Monoclinic RbTaSBr4 from first principles

The starting structure is a calculated one, made by putting other elements into a structure from the Materials Project or the Crystallography Open Database and relaxing it with the learned potential PET-OMat.

How was it computed?
Our DFT code relaxed the cell in r2SCAN+D3(BJ), with our DFT code's soft PAW datasets, plane waves to 500 eV, Gaussian smearing of 0.02 eV. A copy was also relaxed with the hybrid HSE06+D3 (VASP) and rVV10 (our DFT code).

Computing times, on virtual CPUs of a shared AMD EPYC server
Method | k-points | One run
r2SCAN+D3(BJ) (our DFT code) | 5×5×4 | 56 s on 1 CPU
r2SCAN+D3(BJ) (VASP) | 5×5×4 | not given
rVV10 (our DFT code) | 5×5×4 | 38 s on 1 CPU
r2SCAN+D3(BJ)+SOC (our DFT code) | 5×5×4 | 1.7 min on 1 CPU
HSE06+D3 (VASP) | 3×3×2 | not given
DD-r2SCANH (VASP) | 3×3×2 | not given
One run is the wall time to compute the 7-atom cell from scratch, at fixed geometry with those k-points, plus any analysis of its bands, orbitals and charges, which differs between methods. One run of DD-r2SCANH (VASP) leaves out the run for its permittivity. Semilocal runs correct the energies, forces and stresses of HSE06+D3 (VASP) for a coarse k-mesh, and a single run's time leaves them out.

The formation energy's elemental references include the Br2 molecule and the S8 molecule. HSE06+D3 (VASP): In tests on layered crystals, this functional mostly had a layer's own lattice within 1%, but put the layers 2 to 3% too far apart. The HSE06+D3 k-mesh is coarse, which can put its gap about 0.1 eV off.

What does the calculation predict?
Band gap (eV): r2SCAN+D3(BJ) gives 2.29, HSE06+D3 gives 3.29, rVV10 gives 1.81
Formation energy (eV/atom): r2SCAN+D3(BJ) gives −1.524, rVV10 gives −1.434
Volume per atom (Å³): r2SCAN+D3(BJ) gives 30.96, HSE06+D3 gives 33.70, rVV10 gives 30.93
Bulk modulus (GPa): rVV10 gives 16

In r2SCAN+D3(BJ) the gap is indirect; the valence edge is mainly Br p and S p; the conduction edge is mainly Ta d. LDA in the program VASP disagrees on the volume per atom, giving 28.01 Å³.

What is known of its stability?
At 0 K, r2SCAN+D3(BJ) finds no imaginary vibration at the zone centre.

Where are the atoms?
The crystal is monoclinic (C2). Its primitive cell in fractional coordinates:
a, b, c = 6.568, 6.568, 7.333 Å; α, β, γ = 108.35°, 108.35°, 46.82°
S 0.0012 0.9988 0.5
Br 0.6444 0.6498 0.3331
Br 0.3502 0.3556 0.6669
Br 0.6569 0.6658 0.822
Br 0.3342 0.3431 0.178
Rb 0.0037 0.9963 0
Ta 0.5875 0.4125 0.5